Relaxed structures: Sr2GaSiN

In Sr2GaSiN, every N atom was replaced by P or As. Each began in the structure of Sr2GaSiN, and the atoms and the lattice relaxed within its symmetry.

Sr2GaSiP (P21/m), relaxed in PBEsol (VASP):
{"group": "P2_1/m", "cell": {"a": 7.398, "b": 4.179, "c": 9.205, "beta": 107.17}, "sites": [["Ga", "2e", 0.4943, 0.25, 0.2674], ["P", "2e", 0.1722, 0.25, 0.175], ["Si", "2e", 0.3211, 0.25, 0.6982], ["Sr", "2e", 0.1842, 0.75, 0.4035], ["Sr", "2e", 0.2338, 0.75, 0.9639]]}

Sr2GaSiP (P21/m), relaxed in SOGGA11 (VASP):
{"group": "P2_1/m", "cell": {"a": 7.676, "b": 4.267, "c": 9.653, "beta": 107.58}, "sites": [["Ga", "2e", 0.4998, 0.75, 0.7343], ["P", "2e", 0.1817, 0.25, 0.1744], ["Si", "2e", 0.3225, 0.25, 0.6971], ["Sr", "2e", 0.1853, 0.75, 0.397], ["Sr", "2e", 0.2227, 0.75, 0.9611]]}

Sr2GaSiAs (P21/m), relaxed in PBEsol (VASP):
{"group": "P2_1/m", "cell": {"a": 7.511, "b": 4.205, "c": 9.319, "beta": 106.98}, "sites": [["As", "2e", 0.1688, 0.25, 0.1741], ["Ga", "2e", 0.4986, 0.25, 0.2705], ["Si", "2e", 0.3198, 0.25, 0.6975], ["Sr", "2e", 0.1845, 0.75, 0.4084], ["Sr", "2e", 0.2393, 0.75, 0.9618]]}

Sr2GaSiAs (P21/m), relaxed in SOGGA11 (VASP):
{"group": "P2_1/m", "cell": {"a": 7.811, "b": 4.297, "c": 9.738, "beta": 107.2}, "sites": [["As", "2e", 0.1778, 0.25, 0.1735], ["Ga", "2e", 0.498, 0.75, 0.7318], ["Si", "2e", 0.3244, 0.25, 0.6961], ["Sr", "2e", 0.1863, 0.75, 0.4017], ["Sr", "2e", 0.2262, 0.75, 0.958]]}
